Relaxed structures: La8P3NTe4

One point defect at a time was put into La8P3NTe4: P-on-Te antisite (site 2 of 2); La vacancy (next to 3 P and 3 Te). The perfect cell has 32 atoms. Its lattice was held, and the atoms relaxed.

A neutral P-on-Te antisite (site 2 of 2) in La8P3NTe4 (R-3m), 32-atom cell, relaxed in r2SCAN:
{"group": "C2/m", "cell": {"a": 14.852, "b": 8.575, "c": 15.657, "beta": 108.43}, "sites": [["La", "4i", 0.1146, 0, 0.3675], ["La", "4i", 0.1197, 0.5, 0.8559], ["La", "4i", 0.1256, 0, 0.8517], ["La", "4i", 0.1278, 0.5, 0.3532], ["La", "8j", 0.1271, 0.2307, 0.6362], ["La", "8j", 0.1404, 0.2653, 0.1514], ["N", "4i", 0.242, 0.5, 0.2459], ["P", "2c", 0, 0, 0.5], ["P", "4i", 0.2472, 0.5, 0.7431], ["P", "8j", 0.0008, 0.2499, 0.2517], ["Te", "2a", 0, 0, 0], ["Te", "2b", 0, 0.5, 0], ["Te", "2d", 0, 0.5, 0.5], ["Te", "4e", 0.25, 0.25, 0], ["Te", "4f", 0.25, 0.25, 0.5]]}

A neutral P-on-Te antisite (site 2 of 2) in La8P3NTe4 (R-3m), 32-atom cell, relaxed in PBEsol:
{"group": "C2/m", "cell": {"a": 14.616, "b": 8.438, "c": 15.457, "beta": 108.37}, "sites": [["La", "4i", 0.1153, 0, 0.3679], ["La", "4i", 0.1198, 0.5, 0.8567], ["La", "4i", 0.1265, 0, 0.8517], ["La", "4i", 0.1279, 0.5, 0.3539], ["La", "8j", 0.128, 0.2301, 0.6365], ["La", "8j", 0.1399, 0.2645, 0.1507], ["N", "4i", 0.2454, 0.5, 0.2472], ["P", "2c", 0, 0, 0.5], ["P", "4i", 0.2472, 0.5, 0.7428], ["P", "8j", 0.0008, 0.2497, 0.2517], ["Te", "2a", 0, 0, 0], ["Te", "2b", 0, 0.5, 0], ["Te", "2d", 0, 0.5, 0.5], ["Te", "4e", 0.25, 0.25, 0], ["Te", "4f", 0.25, 0.25, 0.5]]}

A neutral La vacancy (next to 3 P and 3 Te) in La8P3NTe4 (R-3m), 32-atom cell, relaxed in r2SCAN:
{"group": "R3m", "cell": {"a": 8.575, "c": 44.56}, "sites": [["La", "3a", 0, 0, 0.3789], ["La", "3a", 0, 0, 0.6186], ["La", "3a", 0, 0, 0.8785], ["La", "9b", 0.0155, 0.5078, 0.8813], ["La", "9b", 0.0158, 0.5079, 0.3843], ["La", "9b", 0.1694, 0.3388, 0.4533], ["La", "9b", 0.1778, 0.3556, 0.9505], ["N", "3a", 0, 0, 0.2531], ["N", "3a", 0, 0, 0.7467], ["P", "9b", 0.1676, 0.3351, 0.5828], ["P", "9b", 0.1731, 0.3462, 0.0829], ["Te", "3a", 0, 0, 0.0007], ["Te", "3a", 0, 0, 0.5009], ["Te", "9b", 0.1695, 0.3391, 0.3335], ["Te", "9b", 0.1719, 0.3438, 0.8323]]}

A neutral La vacancy (next to 3 P and 3 Te) in La8P3NTe4 (R-3m), 32-atom cell, relaxed in PBEsol:
{"group": "R3m", "cell": {"a": 8.438, "c": 44.006}, "sites": [["La", "3a", 0, 0, 0.1221], ["La", "3a", 0, 0, 0.3812], ["La", "3a", 0, 0, 0.621], ["La", "9b", 0.0084, 0.5042, 0.8801], ["La", "9b", 0.0213, 0.5107, 0.3825], ["La", "9b", 0.1744, 0.3488, 0.9493], ["La", "9b", 0.175, 0.3499, 0.452], ["N", "3a", 0, 0, 0.2522], ["N", "3a", 0, 0, 0.7475], ["P", "9b", 0.0025, 0.5013, 0.7506], ["P", "9b", 0.011, 0.5055, 0.2502], ["Te", "3a", 0, 0, 0.4991], ["Te", "3a", 0, 0, 0.9994], ["Te", "9b", 0.0055, 0.5028, 0.9998], ["Te", "9b", 0.014, 0.507, 0.5013]]}
